Tetragonal GaVO4 from first principles

The starting structure is that of GeO2 (Pbcn), with Ge replaced by equal parts of Ga and V in one ordered arrangement.

How was it computed?
Structure relaxed by PBEsol in the program VASP. Also run on that structure: G0W0@PBEsol (VASP) and r2SCAN (GPAW). Relaxed separately: the machine-learned potential SevenNet-0.

Computing times, on virtual CPUs of a shared server
Method | k-points | One run
PBEsol (VASP) | 5×5×4 | not given
r2SCAN (GPAW) | 5×5×4 | 4.1 min on 4 CPUs
PBE0 (VASP) | 3×3×2 | not given
G0W0@PBEsol (VASP) | 2×2×2 | not given
SevenNet-0 | n/a | 1.4 s on 1 CPU
One run is the wall time to compute the 12-atom cell from scratch, at fixed geometry with those k-points, plus any analysis of its bands, orbitals and charges, which differs between methods.

A machine-learned potential finds that this structure, once disturbed, distorts and gains at least 7 meV per atom. The G0W0@PBEsol k-mesh misses a band edge, which was reached by a step of 0.08 eV along the PBEsol bands.

Where are the atoms?
{"space_group": "P-421m (No. 113)", "abc_angstrom": [4.581, 4.581, 5.758], "angles": [90, 90, 90], "sites": [["O", "4e", 0.2104, 0.2896, 0.6098], ["O", "4e", 0.197, 0.303, 0.152], ["V", "2c", 0, 0.5, 0.4184], ["Ga", "2a", 0, 0, 0]]}

V has 6 O at 1.75 to 2.00 Å; Ga has 4 O at 1.87 Å.

What does the calculation predict?
Property | Method and value
Band gap (eV) | PBEsol gives 0.62, G0W0@PBEsol gives 1.94, r2SCAN gives 0.93
Formation energy (eV/atom) | PBEsol gives −2.102
Volume per atom (Å³) | PBEsol gives 10.07, SevenNet-0 gives 10.53
Harmonic-mean electron mass (m_e) | PBEsol gives 1.024
Highest TO phonon at Γ (cm⁻¹) | PBEsol gives 846, SevenNet-0 gives 876

In PBEsol the gap is indirect; the valence edge is mainly O p; the conduction edge is mainly V d. The hybrid PBE0 in the program VASP disagrees on the band gap, giving 2.66 eV.

What is known of its stability?
At 0 K, PBEsol finds it unstable, with imaginary vibration at the zone centre (down to 191i cm⁻¹).